Relaxed structures: WMo2S5Se

In WMo2S5Se, every W atom was replaced by Ti, V or Ta. Each began in the structure of WMo2S5Se, and the atoms and the lattice relaxed within its symmetry.

WMo2S5Se (P3m1), relaxed in r2SCAN+D3(BJ) (our DFT code):
{"group": "P3m1", "cell": {"a": 3.191, "c": 18.655}, "sites": [["Mo", "1b", "1/3", "2/3", 0.0057], ["Mo", "1c", "2/3", "1/3", 0.664], ["S", "1a", 0, 0, 0.0879], ["S", "1b", "1/3", "2/3", 0.581], ["S", "1b", "1/3", "2/3", 0.7468], ["S", "1c", "2/3", "1/3", 0.2509], ["S", "1c", "2/3", "1/3", 0.4173], ["Se", "1a", 0, 0, 0.9143], ["W", "1a", 0, 0, 0.3342]]}

WMo2S5Se (P3m1), relaxed in rVV10 (our DFT code):
{"group": "P3m1", "cell": {"a": 3.239, "c": 18.745}, "sites": [["Mo", "1b", "1/3", "2/3", 0.0061], ["Mo", "1c", "2/3", "1/3", 0.6637], ["S", "1a", 0, 0, 0.089], ["S", "1b", "1/3", "2/3", 0.58], ["S", "1b", "1/3", "2/3", 0.7473], ["S", "1c", "2/3", "1/3", 0.2502], ["S", "1c", "2/3", "1/3", 0.4183], ["Se", "1a", 0, 0, 0.9133], ["W", "1a", 0, 0, 0.3343]]}

WMo2S5Se (P3m1), relaxed in vdW-DF2 (VASP):
{"group": "P3m1", "cell": {"a": 3.312, "c": 19.461}, "sites": [["Mo", "1b", "1/3", "2/3", 0.0065], ["Mo", "1c", "2/3", "1/3", 0.6632], ["S", "1a", 0, 0, 0.0867], ["S", "1b", "1/3", "2/3", 0.5822], ["S", "1b", "1/3", "2/3", 0.7441], ["S", "1c", "2/3", "1/3", 0.2531], ["S", "1c", "2/3", "1/3", 0.4155], ["Se", "1a", 0, 0, 0.9165], ["W", "1a", 0, 0, 0.3343]]}

WMo2S5Se (P3m1), relaxed in HSE06+D3(BJ) (our DFT code):
{"group": "P3m1", "cell": {"a": 3.137, "c": 17.909}, "sites": [["Mo", "1b", "1/3", "2/3", 0.0055], ["Mo", "1c", "2/3", "1/3", 0.6643], ["S", "1a", 0, 0, 0.0908], ["S", "1b", "1/3", "2/3", 0.5782], ["S", "1b", "1/3", "2/3", 0.7503], ["S", "1c", "2/3", "1/3", 0.2473], ["S", "1c", "2/3", "1/3", 0.4208], ["Se", "1a", 0, 0, 0.9106], ["W", "1a", 0, 0, 0.3341]]}

TiMo2S5Se (P3m1), relaxed in r2SCAN+D3(BJ) (our DFT code):
{"group": "P3m1", "cell": {"a": 3.242, "c": 18.352}, "sites": [["Mo", "1b", "1/3", "2/3", 0.0066], ["Mo", "1c", "2/3", "1/3", 0.6627], ["S", "1a", 0, 0, 0.0889], ["S", "1b", "1/3", "2/3", 0.5792], ["S", "1b", "1/3", "2/3", 0.746], ["S", "1c", "2/3", "1/3", 0.2522], ["S", "1c", "2/3", "1/3", 0.4172], ["Se", "1a", 0, 0, 0.9146], ["Ti", "1a", 0, 0, 0.3348]]}

TiMo2S5Se (P3m1), relaxed in rVV10 (our DFT code):
{"group": "P3m1", "cell": {"a": 3.29, "c": 18.415}, "sites": [["Mo", "1b", "1/3", "2/3", 0.0074], ["Mo", "1c", "2/3", "1/3", 0.6624], ["S", "1a", 0, 0, 0.0904], ["S", "1b", "1/3", "2/3", 0.5781], ["S", "1b", "1/3", "2/3", 0.7466], ["S", "1c", "2/3", "1/3", 0.2513], ["S", "1c", "2/3", "1/3", 0.4175], ["Se", "1a", 0, 0, 0.9138], ["Ti", "1a", 0, 0, 0.3346]]}

TiMo2S5Se (P3m1), relaxed in vdW-DF2 (VASP):
{"group": "P3m1", "cell": {"a": 3.364, "c": 19.184}, "sites": [["Mo", "1b", "1/3", "2/3", 0.0074], ["Mo", "1c", "2/3", "1/3", 0.6624], ["S", "1a", 0, 0, 0.0875], ["S", "1b", "1/3", "2/3", 0.581], ["S", "1b", "1/3", "2/3", 0.7437], ["S", "1c", "2/3", "1/3", 0.2545], ["S", "1c", "2/3", "1/3", 0.4143], ["Se", "1a", 0, 0, 0.9168], ["Ti", "1a", 0, 0, 0.3344]]}

TiMo2S5Se (P3m1), relaxed in HSE06+D3(BJ) (our DFT code):
{"group": "P3m1", "cell": {"a": 3.186, "c": 17.719}, "sites": [["Mo", "1b", "1/3", "2/3", 0.0052], ["Mo", "1c", "2/3", "1/3", 0.6635], ["S", "1a", 0, 0, 0.0905], ["S", "1b", "1/3", "2/3", 0.5774], ["S", "1b", "1/3", "2/3", 0.7495], ["S", "1c", "2/3", "1/3", 0.25], ["S", "1c", "2/3", "1/3", 0.4203], ["Se", "1a", 0, 0, 0.9103], ["Ti", "1a", 0, 0, 0.3353]]}

VMo2S5Se (P3m1), spin-polarized, relaxed in rVV10 (our DFT code):
{"group": "P3m1", "cell": {"a": 3.242, "c": 18.431}, "sites": [["Mo", "1b", "1/3", "2/3", 0.0091], ["Mo", "1c", "2/3", "1/3", 0.661], ["S", "1a", 0, 0, 0.093], ["S", "1b", "1/3", "2/3", 0.576], ["S", "1b", "1/3", "2/3", 0.746], ["S", "1c", "2/3", "1/3", 0.2535], ["S", "1c", "2/3", "1/3", 0.4146], ["Se", "1a", 0, 0, 0.9147], ["V", "1a", 0, 0, 0.3341]]}

VMo2S5Se (P3m1), spin-polarized, relaxed in vdW-DF2 (VASP):
{"group": "P3m1", "cell": {"a": 3.317, "c": 19.211}, "sites": [["Mo", "1b", "1/3", "2/3", 0.0087], ["Mo", "1c", "2/3", "1/3", 0.6615], ["S", "1a", 0, 0, 0.0896], ["S", "1b", "1/3", "2/3", 0.5795], ["S", "1b", "1/3", "2/3", 0.7433], ["S", "1c", "2/3", "1/3", 0.2562], ["S", "1c", "2/3", "1/3", 0.4118], ["Se", "1a", 0, 0, 0.9175], ["V", "1a", 0, 0, 0.334]]}

VMo2S5Se (P3m1), spin-polarized, relaxed in HSE06+D3(BJ) (our DFT code):
{"group": "P3m1", "cell": {"a": 3.135, "c": 17.76}, "sites": [["Mo", "1b", "1/3", "2/3", 0.0067], ["Mo", "1c", "2/3", "1/3", 0.6625], ["S", "1a", 0, 0, 0.0927], ["S", "1b", "1/3", "2/3", 0.5756], ["S", "1b", "1/3", "2/3", 0.7493], ["S", "1c", "2/3", "1/3", 0.2522], ["S", "1c", "2/3", "1/3", 0.4172], ["Se", "1a", 0, 0, 0.9109], ["V", "1a", 0, 0, 0.3348]]}

TaMo2S5Se (P3m1), relaxed in vdW-DF2 (VASP):
{"group": "P3m1", "cell": {"a": 3.366, "c": 19.293}, "sites": [["Mo", "1b", "1/3", "2/3", 0.0063], ["Mo", "1c", "2/3", "1/3", 0.6633], ["S", "1a", 0, 0, 0.0861], ["S", "1b", "1/3", "2/3", 0.5824], ["S", "1b", "1/3", "2/3", 0.7441], ["S", "1c", "2/3", "1/3", 0.2515], ["S", "1c", "2/3", "1/3", 0.4173], ["Se", "1a", 0, 0, 0.9164], ["Ta", "1a", 0, 0, 0.3344]]}

TaMo2S5Se (P3m1), relaxed in HSE06+D3(BJ) (our DFT code):
{"group": "P3m1", "cell": {"a": 3.191, "c": 17.718}, "sites": [["Mo", "1b", "1/3", "2/3", 0.0053], ["Mo", "1c", "2/3", "1/3", 0.6642], ["S", "1a", 0, 0, 0.0903], ["S", "1b", "1/3", "2/3", 0.5782], ["S", "1b", "1/3", "2/3", 0.7501], ["S", "1c", "2/3", "1/3", 0.2454], ["S", "1c", "2/3", "1/3", 0.4236], ["Se", "1a", 0, 0, 0.9105], ["Ta", "1a", 0, 0, 0.3345]]}

VMo2S5Se (P3m1), held on the lattice of WMo2S5Se, spin-polarized, relaxed in r2SCAN+D3(BJ) (our DFT code):
{"group": "P3m1", "cell": {"a": 3.191, "c": 18.655}, "sites": [["Mo", "1b", "1/3", "2/3", 0.0078], ["Mo", "1c", "2/3", "1/3", 0.6619], ["S", "1a", 0, 0, 0.0899], ["S", "1b", "1/3", "2/3", 0.5789], ["S", "1b", "1/3", "2/3", 0.7449], ["S", "1c", "2/3", "1/3", 0.2551], ["S", "1c", "2/3", "1/3", 0.4131], ["Se", "1a", 0, 0, 0.9163], ["V", "1a", 0, 0, 0.3341]]}

VMo2S5Se (P3m1), held on the lattice of WMo2S5Se, spin-polarized, relaxed in rVV10 (our DFT code):
{"group": "P3m1", "cell": {"a": 3.239, "c": 18.745}, "sites": [["Mo", "1b", "1/3", "2/3", 0.0089], ["Mo", "1c", "2/3", "1/3", 0.6613], ["S", "1a", 0, 0, 0.0916], ["S", "1b", "1/3", "2/3", 0.5775], ["S", "1b", "1/3", "2/3", 0.745], ["S", "1c", "2/3", "1/3", 0.2546], ["S", "1c", "2/3", "1/3", 0.4134], ["Se", "1a", 0, 0, 0.9158], ["V", "1a", 0, 0, 0.334]]}

VMo2S5Se (P3m1), held on the lattice of WMo2S5Se, spin-polarized, relaxed in vdW-DF2 (VASP):
{"group": "P3m1", "cell": {"a": 3.312, "c": 19.454}, "sites": [["Mo", "1b", "1/3", "2/3", 0.0087], ["Mo", "1c", "2/3", "1/3", 0.6614], ["S", "1a", 0, 0, 0.0887], ["S", "1b", "1/3", "2/3", 0.5804], ["S", "1b", "1/3", "2/3", 0.7424], ["S", "1c", "2/3", "1/3", 0.257], ["S", "1c", "2/3", "1/3", 0.4109], ["Se", "1a", 0, 0, 0.9185], ["V", "1a", 0, 0, 0.3339]]}

VMo2S5Se (P3m1), held on the lattice of WMo2S5Se, spin-polarized, relaxed in HSE06+D3(BJ) (our DFT code):
{"group": "P3m1", "cell": {"a": 3.137, "c": 17.906}, "sites": [["Mo", "1b", "1/3", "2/3", 0.0065], ["Mo", "1c", "2/3", "1/3", 0.6626], ["S", "1a", 0, 0, 0.0919], ["S", "1b", "1/3", "2/3", 0.5763], ["S", "1b", "1/3", "2/3", 0.7486], ["S", "1c", "2/3", "1/3", 0.253], ["S", "1c", "2/3", "1/3", 0.4168], ["Se", "1a", 0, 0, 0.9114], ["V", "1a", 0, 0, 0.335]]}
